Sr2IrN2 (I4/mmm)

The starting structure is a calculated one, made by putting other elements into a structure from the Materials Project or the Crystallography Open Database and relaxing it with the learned potential PET-OMat.

The geometry is from r2SCAN (our DFT code, 500 eV cutoff) under symmetry constraints. Single-point runs followed with the hybrid HSE06 (our DFT code). Values from PBEsol (our DFT code) and the machine-learned potential PET-MAD-S 1.6 follow a separate relaxation.

Computing times, on virtual CPUs of a shared AMD EPYC server
Method | k-points | One run
r2SCAN (our DFT code) | 10×10×10 | 49 s on 1 CPU
r2SCAN (VASP) | 10×10×10 | not given
PBEsol (our DFT code) | 10×10×10 | 39 s on 1 CPU
r2SCAN+SOC (our DFT code) | 10×10×10 | 62 s on 4 CPUs
TM (VASP) | 10×10×10 | not given
HSE06 (our DFT code) | 10×10×10 | 75 s on 8 CPUs
HSEsol (our DFT code) | 10×10×10 | 1.7 min on 8 CPUs
PET-MAD-S 1.6 | n/a | under 1 s on 1 CPU
One run is the wall time to compute the 5-atom cell from scratch, at fixed geometry with those k-points, plus any analysis of its bands, orbitals and charges, which differs between methods.

HSE06 tends to make a metal's bands too wide and its moments too large, so a GGA is often nearer to measurement. The density of states is a broadened average over interpolated bands, and can be 20% or more from the value at the Fermi level itself.

The crystal is tetragonal (I4/mmm). Its primitive cell in POSCAR format:
Sr2IrN2
1.0
0 -3.9043 0
-3.9043 0 0
1.9521 -1.9521 -6.2546
N Sr Ir
2 2 1
Direct
0.1475 0.8525 0.705
0.8525 0.1475 0.295
0.3557 0.6443 0.2887
0.6443 0.3557 0.7113
0 0 0

Property | Method and value
Formation energy (eV/atom) | r2SCAN gives −0.714, PBEsol gives −0.616, PET-MAD-S 1.6 gives −0.740
Volume per atom (Å³) | r2SCAN gives 19.07, PBEsol gives 18.50, PET-MAD-S 1.6 gives 19.25
Bulk modulus (GPa) | PBEsol gives 78, PET-MAD-S 1.6 gives 73
Density of states at E_F (states/eV per atom) | r2SCAN gives 0.66, HSE06 gives 0.56, PBEsol gives 0.65
Shear modulus (GPa) | PBEsol gives 43, PET-MAD-S 1.6 gives 35
Debye temperature from elasticity (K) | PBEsol gives 308, PET-MAD-S 1.6 gives 281

It has no band gap in r2SCAN, and the states at the Fermi level are mainly Ir d and N p. It has none in HSE06 or HSEsol either.

At 0 K, PBEsol finds no imaginary vibration at the zone centre.